GdAl3BC2 (P63mc)

The starting structure is that of ScAl3C3 (P63mc), with Sc replaced by Gd, and the C on one of its sites replaced by B.

Method
VASP relaxed the atoms and the lattice in PBE+U, with PBE PAW potentials (B, C, Al, Gd), a 520 eV cutoff, Gaussian smearing of 0.1 eV, U = 6 eV on Gd f and 9×9×2 k-points along the computed cell's own vectors. The spins are collinear and spin–orbit coupling is left out, so no moment has an orbital part. An atom's moment is the part within a sphere round it, so the atoms' moments needn't add up to the cell's. In a test, a search of spin orders like the one below ended with antiparallel spins for three in four known antiferromagnets, and with parallel ones for seven in eight ferromagnets.

Computing times, on virtual CPUs of a shared Intel Xeon server
Method | k-points | Work | Runs | Total CPU time
PBE+U (VASP) | 9×9×2 | 1 cell of 14 atoms, relaxed | 7 | 19 h
A total includes any relaxation, mostly from another method's geometry, and further runs for band edges, spin states, other properties or references, whose cells and meshes can differ.

The PBE+U formation energy is against the pure elements, each relaxed by the same method, and has no fitted corrections. In a test on known compounds, such values lay typically 0.05 eV per atom from measured enthalpies, and over 0.18 in one case of ten. It doesn't show whether the crystal is stable against other compounds.

Structure
The crystal is hexagonal, P63mc (No. 186), with a = 3.502 Å, c = 17.841 Å. These and the sites are of the conventional cell, and the computed one has 14 atoms.

Element | Site | Position | Spin moment in PBE+U (μB)
B | 2b | 2/3, 1/3, 0.4095 | −0.03
C | 2b | 1/3, 2/3, 0.2487 | −0.01
C | 2b | 2/3, 1/3, 0.1015 | −0.03
Al | 2b | 1/3, 2/3, 0.3610 | −0.01
Al | 2b | 1/3, 2/3, 0.1357 | 0.00
Al | 2b | 2/3, 1/3, 0.2437 | 0.00
Gd | 2a | 0, 0, 0.0040 | 6.88

Results
Net spin moment of the 14-atom cell: PBE+U gives 14.06 μB
Formation energy: PBE+U gives −0.113 eV/atom
Volume: PBE+U gives 13.54 Å³ per atom

In PBE+U the state given has parallel spins, and no gap or one of under 0.1 eV. Its spins started with sizes of 7 μB on Gd. The crystal was first relaxed from a start with parallel spins, and two other patterns of signs were then tried at that geometry. The first state is the one given. The nearest other had antiparallel spins that cancel, and lay within 1 meV per atom of Gd of it, above or below. So small a difference leaves the true order open. The relaxation kept the symmetry of the atoms and their starting spins. Any distortions of under 0.02 Å were then averaged out.